Zn2Bi (P63/mmc)

This crystal was derived from In2Bi (P63/mmc) by replacing In by Zn.

Structure relaxed by PBEsol in the program VASP. Relaxed separately: the machine-learned potential PET-OMAD-S.

Computing times, on virtual CPUs of a shared server
Method | k-points | One run
PBEsol (VASP) | 8×8×6 | 1.7 min on 1 CPU
PET-OMAD-S | n/a | under 1 s on 1 CPU
One run is the wall time to compute the 6-atom cell from scratch, at fixed geometry with those k-points, plus any analysis of its bands, orbitals and charges, which differs between methods.

A machine-learned potential finds that this structure, once disturbed, distorts and gains at least 164 meV per atom. The density of states is a broadened average over interpolated bands, and can be 20% or more from the value at the Fermi level itself.

The crystal is hexagonal (P63/mmc). Its primitive cell in JSON:
{"lattice_angstrom": [[5.0593, 0.0, 0.0], [-2.5296, 4.3815, 0.0], [0.0, 0.0, 5.6678]], "species": ["Zn", "Zn", "Zn", "Zn", "Bi", "Bi"], "fractional": [[0.0, 0.0, 0.0], [0.0, 0.0, 0.5], [0.6667, 0.3333, 0.25], [0.3333, 0.6667, 0.75], [0.6667, 0.3333, 0.75], [0.3333, 0.6667, 0.25]]}

Formation energy (eV/atom): PBEsol gives 0.267, PET-OMAD-S gives 0.233
Volume per atom (Å³): PBEsol gives 20.94, PET-OMAD-S gives 20.89
Density of states at E_F (states/eV per atom): PBEsol gives 0.46

It has no band gap in PBEsol, and the states at the Fermi level are mainly Bi p and Zn s. Local-orbital PBE in the program CP2K disagrees on the volume per atom, giving 22.46 Å³.

At 0 K, PET-OMAD-S finds it unstable against strain. In PBEsol it is unstable against its elements.